Crystal record: La3Rh2In2Ga (Amm2)

This crystal was modelled from La3Rh2In3 (P-62m) by replacing 33.3% of the In by Ga in an ordered pattern.

The DFT code relaxed the cell in PBEsol, with the DFT code's soft PAW datasets, plane waves to 420 eV, Gaussian smearing of 0.1 eV. A copy was also relaxed with the hybrid HSE06, the machine-learned potential SevenNet-0 and r2SCAN.

Computing times, on virtual CPUs of a shared AMD EPYC server
Method | k-points | One run
PBEsol | 6×6×10 | 94 s on 1 CPU
r2SCAN | 6×6×10 | 92 s on 1 CPU
HSE06 | 5×5×8 | 1.8 min on 6 CPUs
HSEsol | 5×5×8 | 96 s on 6 CPUs
SevenNet-0 | n/a | under 1 s on 1 CPU
One run is the wall time to compute the 8-atom cell from scratch, at fixed geometry with those k-points, plus any analysis of its bands, orbitals and charges, which differs between methods.

HSE06 tends to make a metal's bands too wide and its moments too large, so a GGA is often nearer to measurement. The density of states is a broadened average over interpolated bands, and can be 20% or more from the value at the Fermi level itself.

The crystal is orthorhombic (Amm2). Its primitive cell in extended XYZ format, in Å:
8
Lattice="7.4134 -0.0887 0 -3.7835 6.5533 0 0 0 3.9806" pbc="T T T"
Rh 3.733 2.068 1.99
Rh -0.028 4.266 1.99
Ga -0.969 1.679 1.99
In -2.054 6.529 1.99
In 2.786 4.955 1.99
La -2.191 3.794 0
La 4.404 0.003 0
La 1.425 2.653 0

Property | PBEsol | HSE06 | SevenNet-0 | r2SCAN
Formation energy (eV/atom) | −0.626 | −0.765 | −0.701 | −0.713
Volume per atom (Å³) | 24.01 | 25.02 | 25.47 | 25.05
Bulk modulus (GPa) | 70 | 61 | 63 | 61
Density of states within 0.4 eV of E_F (states/eV per atom) | 0.75 | 0.59 | n/a | 0.71
Shear modulus (GPa) | 24 | 23 | 14 | 21
Debye temperature from elasticity (K) | 201 | 199 | 156 | 189

It has no band gap in PBEsol. It has none in HSE06 or HSEsol either.

At 0 K, PBEsol finds no imaginary vibration at the zone centre, though SevenNet-0 finds a vibration that is very soft or unstable.